Relaxed structures: MgCdSSe

One point defect at a time was put into MgCdSSe: Mg vacancy (next to 1 S and 3 Se); Mg vacancy (next to 3 S and 1 Se); Se vacancy (next to 3 Cd and 1 Mg). The perfect cell has 36 atoms. Its lattice was held, and the atoms relaxed.

MgCdSSe (Cm), relaxed in r2SCAN:
{"group": "Cm", "cell": {"a": 13.841, "b": 4.181, "c": 11.787, "beta": 115.33}, "sites": [["Cd", "2a", 0.1704, 0.5, 0.8263], ["Cd", "2a", 0.172, 0.5, 0.3437], ["Cd", "2a", 0.3334, 0, 0.1754], ["Mg", "2a", 0.0013, 0, 0.4947], ["Mg", "2a", 0.3304, 0, 0.6679], ["Mg", "2a", 0.4921, 0.5, 0.9917], ["S", "2a", 0.1678, 0, 0.468], ["S", "2a", 0.3371, 0.5, 0.7852], ["S", "2a", 0.3373, 0.5, 0.3005], ["Se", "2a", 0.0011, 0.5, 0.1227], ["Se", "2a", 0.1636, 0, 0.9585], ["Se", "2a", 0.4933, 0, 0.6154]]}

MgCdSSe (Cm), relaxed in PBEsol:
{"group": "Cm", "cell": {"a": 13.765, "b": 4.162, "c": 11.709, "beta": 115.25}, "sites": [["Cd", "2a", 0.1704, 0.5, 0.8268], ["Cd", "2a", 0.1726, 0.5, 0.3439], ["Cd", "2a", 0.3331, 0, 0.1755], ["Mg", "2a", 0.0015, 0, 0.4936], ["Mg", "2a", 0.3301, 0, 0.6679], ["Mg", "2a", 0.4918, 0.5, 0.9923], ["S", "2a", 0.1684, 0, 0.4662], ["S", "2a", 0.3362, 0.5, 0.7854], ["S", "2a", 0.3363, 0.5, 0.2991], ["Se", "2a", 0.0014, 0.5, 0.1247], ["Se", "2a", 0.164, 0, 0.9585], ["Se", "2a", 0.4941, 0, 0.6161]]}

A neutral Mg vacancy (next to 1 S and 3 Se) in MgCdSSe (Cm), 36-atom cell, spin-polarized, relaxed in r2SCAN:
35
Lattice="6.9206 6.2718 -0.0033 -6.9206 6.2718 0.0033 -5.0383 0 10.6565" pbc="T T T"
Se -0.515 2.029 1.278
Se -0.637 6.272 1.287
Se -0.515 10.515 1.278
Cd -3.104 2.054 1.847
Cd -3.104 10.489 1.847
Cd -3.235 6.272 1.866
S -3.713 4.153 3.196
S 3.164 6.272 3.2
S -3.713 8.391 3.196
Cd -6.238 4.185 3.636
Cd 0.648 6.272 3.648
Cd -6.238 8.359 3.636
S -0.018 4.17 4.958
S -6.94 6.272 4.974
S -0.018 8.373 4.958
Mg -2.453 4.177 5.289
Mg -9.39 6.272 5.288
Mg -2.453 8.367 5.289
Se -3.197 2.094 6.58
Se -3.211 6.272 6.563
Se -3.197 10.45 6.58
Mg 1.186 4.186 7.131
Mg -5.739 6.272 7.126
Mg 1.186 8.358 7.131
S 0.711 6.272 8.281
S -6.281 4.2 8.386
S -6.281 8.344 8.386
Cd -1.715 6.272 8.774
Cd -8.809 4.227 8.877
Cd -8.809 8.317 8.877
Se -2.554 4.21 10.222
Se -2.554 8.333 10.222
Se -9.736 6.272 10.332
Mg -5.1 4.155 10.544
Mg -5.1 8.388 10.544

A neutral Mg vacancy (next to 1 S and 3 Se) in MgCdSSe (Cm), 36-atom cell, spin-polarized, relaxed in PBEsol:
35
Lattice="6.8825 6.2423 0.0032 -6.8825 6.2423 -0.0032 -5.0006 0 10.5879" pbc="T T T"
Se -0.484 1.93 1.231
Se -0.484 10.555 1.231
Se -0.641 6.242 1.301
Cd -3.041 2.047 1.837
Cd -3.233 6.242 1.819
Cd -3.041 10.437 1.837
S -3.691 4.133 3.151
S 3.158 6.242 3.166
S -3.691 8.351 3.151
Cd -6.208 4.161 3.569
Cd 0.662 6.242 3.623
Cd -6.208 8.324 3.569
S 0.009 4.148 4.905
S -6.87 6.242 4.91
S 0.009 8.337 4.905
Mg -2.423 4.157 5.242
Mg -9.315 6.242 5.24
Mg -2.423 8.328 5.242
Se -3.181 6.242 6.537
Se -3.17 2.083 6.557
Se -3.17 10.401 6.557
Mg 1.169 4.169 7.099
Mg -5.715 6.242 7.085
Mg 1.169 8.316 7.099
S -6.265 4.181 8.348
S 0.718 6.242 8.279
S -6.265 8.304 8.348
Cd -1.696 6.242 8.724
Cd -8.767 4.226 8.844
Cd -8.767 8.259 8.844
Se -2.526 4.191 10.176
Se -2.526 8.293 10.176
Se -9.757 6.242 10.277
Mg -5.084 4.112 10.508
Mg -5.084 8.373 10.508

A neutral Mg vacancy (next to 3 S and 1 Se) in MgCdSSe (Cm), 36-atom cell, spin-polarized, relaxed in r2SCAN:
35
Lattice="6.9206 6.2718 -0.0033 -6.9206 6.2718 0.0033 -5.0383 0 10.6565" pbc="T T T"
Se -0.607 2.091 1.324
Se -0.615 6.272 1.299
Se -0.607 10.452 1.324
Cd 3.731 4.189 1.866
Cd -3.202 6.272 1.858
Cd 3.731 8.355 1.866
S -3.79 4.175 3.186
S 3.145 6.272 3.201
S -3.79 8.368 3.186
Cd 0.633 6.272 3.642
Cd -6.29 4.207 3.705
Cd -6.29 8.337 3.705
S -0.053 4.198 4.979
S -6.951 6.272 4.961
S -0.053 8.345 4.979
Mg -2.492 4.091 5.231
Mg -2.492 8.453 5.231
Mg -9.359 6.272 5.275
Se -2.975 6.272 6.539
Se -3.212 2.063 6.572
Se -3.212 10.481 6.572
Mg 1.183 4.186 7.125
Mg 1.183 8.357 7.125
S -6.203 4.091 8.391
S 0.689 6.272 8.383
S -6.203 8.453 8.391
Cd -8.647 4.205 8.766
Cd -8.647 8.338 8.766
Cd -1.79 6.272 8.919
Se -2.58 4.145 10.221
Se -9.496 6.272 10.199
Se -2.58 8.398 10.221
Mg -5.137 4.18 10.545
Mg -5.137 8.363 10.545
Mg 1.809 6.272 10.575

A neutral Mg vacancy (next to 3 S and 1 Se) in MgCdSSe (Cm), 36-atom cell, spin-polarized, relaxed in PBEsol (doubtful):
35
Lattice="6.8825 6.2423 0.0032 -6.8825 6.2423 -0.0032 -5.0006 0 10.5879" pbc="T T T"
Se -0.583 2.086 1.335
Se -0.603 6.242 1.316
Se -0.583 10.399 1.335
Cd -3.15 2.083 1.861
Cd -3.183 6.242 1.855
Cd -3.15 10.402 1.861
S -3.753 4.156 3.165
S 3.145 6.242 3.166
S -3.753 8.328 3.165
Cd 0.654 6.242 3.639
Cd -6.236 4.201 3.698
Cd -6.236 8.284 3.698
S -0.031 4.174 4.927
S -0.031 8.311 4.927
S -6.852 6.242 4.96
Mg -9.254 6.242 5.224
Mg -2.476 4.205 5.269
Mg -2.476 8.28 5.269
Se -3.159 2.072 6.526
Se -3.159 10.412 6.526
Se -3.34 6.242 6.559
Mg 1.193 4.161 7.072
Mg 1.193 8.323 7.072
S -6.169 4.092 8.326
S 0.671 6.242 8.319
S -6.169 8.392 8.326
Cd -8.594 4.171 8.709
Cd -1.829 6.242 8.653
Cd -8.594 8.313 8.709
Se -2.515 4.169 10.144
Se -9.423 6.242 10.13
Se -2.515 8.316 10.144
Mg -5.086 4.166 10.471
Mg 1.785 6.242 10.504
Mg -5.086 8.318 10.471

A neutral Se vacancy (next to 3 Cd and 1 Mg) in MgCdSSe (Cm), 36-atom cell, relaxed in r2SCAN:
35
Lattice="6.9206 6.2718 -0.0033 -6.9206 6.2718 0.0033 -5.0383 0 10.6565" pbc="T T T"
Se -0.586 6.272 1.249
Se -0.566 2.112 1.309
Cd -3.286 6.272 1.315
Se -0.566 10.431 1.309
Cd -3.213 2.116 1.868
Cd -3.213 10.427 1.868
S -3.708 4.297 3.087
S -3.708 8.246 3.087
S 3.157 6.272 3.194
Cd 0.62 6.272 3.647
Cd -6.192 4.216 3.672
Cd -6.192 8.328 3.672
S -0.01 4.156 4.971
S -6.974 6.272 4.991
S -0.01 8.388 4.971
Mg -2.519 0 5.328
Mg -2.469 4.146 5.258
Mg -2.469 8.397 5.258
Se -3.189 6.272 6.529
Se -3.154 2.072 6.716
Se -3.154 10.471 6.716
Mg -5.722 2.142 7.138
Mg -5.712 6.272 7.123
Mg -5.722 10.402 7.138
S -6.266 4.227 8.404
S 0.695 6.272 8.351
S -6.266 8.316 8.404
Cd -1.86 6.272 8.807
Cd -8.761 4.728 9.125
Cd -8.761 7.815 9.125
Se -2.481 4.024 10.149
Se -2.481 8.519 10.149
Mg -5.022 4.187 10.519
Mg -5.022 8.357 10.519
Mg 1.478 6.272 10.621

A neutral Se vacancy (next to 3 Cd and 1 Mg) in MgCdSSe (Cm), 36-atom cell, relaxed in PBEsol:
35
Lattice="6.8825 6.2423 0.0032 -6.8825 6.2423 -0.0032 -5.0006 0 10.5879" pbc="T T T"
Se -0.57 2.103 1.318
Cd -3.28 6.242 1.298
Se -0.603 6.242 1.263
Se -0.57 10.381 1.318
Cd 3.686 4.141 1.852
Cd 3.686 8.343 1.852
S -3.693 4.279 3.042
S -3.693 8.206 3.042
S 3.131 6.242 3.164
Cd -6.15 4.196 3.638
Cd 0.622 6.242 3.626
Cd -6.15 8.289 3.638
S 0.006 4.134 4.923
S -6.921 6.242 4.936
S 0.006 8.351 4.923
Mg -2.449 4.124 5.211
Mg -2.449 8.361 5.211
Mg 4.381 6.242 5.293
Se -3.155 6.242 6.498
Se -3.122 2.063 6.697
Se -3.122 10.421 6.697
Mg -5.692 2.134 7.092
Mg -5.678 6.242 7.074
Mg -5.692 10.351 7.092
S 0.695 6.242 8.305
S -6.248 4.212 8.355
S -6.248 8.273 8.355
Cd -1.829 6.242 8.763
Cd -8.709 4.709 9.074
Cd -8.709 7.776 9.074
Se -2.451 4.002 10.082
Se -2.451 8.482 10.082
Mg -4.989 4.171 10.458
Mg -4.989 8.313 10.458
Mg 1.556 6.242 10.554
